Orthorhombic Mg4La2ZnHg3 from first principles

This crystal was built from Mg2LaZn2 (I4/mmm) by replacing 75% of the Zn by Hg in an ordered pattern.

The geometry is from PBEsol (our DFT code, 420 eV cutoff) under symmetry constraints. Values from the machine-learned potential PET-OMat-S and r2SCAN (our DFT code) follow a separate relaxation.

Computing times, on virtual CPUs of a shared AMD EPYC server
Method | k-points | One run
PBEsol (our DFT code) | 5×5×5 | 60 s on 1 CPU
r2SCAN (our DFT code) | 5×5×5 | 48 s on 1 CPU
PET-OMat-S | n/a | under 1 s on 1 CPU
One run is the wall time to compute the 10-atom cell from scratch, at fixed geometry with those k-points, plus any analysis of its bands, orbitals and charges, which differs between methods.

A machine-learned potential finds that this structure, once disturbed, distorts and gains at least 6 meV per atom. The density of states is a broadened average over interpolated bands, and can be 20% or more from the value at the Fermi level itself.

The crystal is orthorhombic, Amm2 (No. 38), with a = 6.213 Å, b = 6.219 Å, c = 12.477 Å. Its sites are Mg 8f (0.256, 0.248, 0.2479); Hg 2b (1/2, 0, 0.8964), 2a (0, 0, 0.3867), 2a (0, 0, 0.6120); Zn 2b (1/2, 0, 0.1071); La 2a (0, 0, 0.0035), 2b (1/2, 0, 0.5026).

Property | PBEsol | PET-OMat-S | r2SCAN
Formation energy (eV/atom) | −0.367 | −0.336 | −0.386
Volume per atom (Å³) | 24.10 | 25.12 | 24.71
Density of states within 0.4 eV of E_F (states/eV per atom) | 0.73 | n/a | 0.68

It has no band gap in PBEsol. Local-orbital PBEsol in the program CP2K has no result, as it failed a test of convergence.

At 0 K, PBEsol finds it unstable against strain.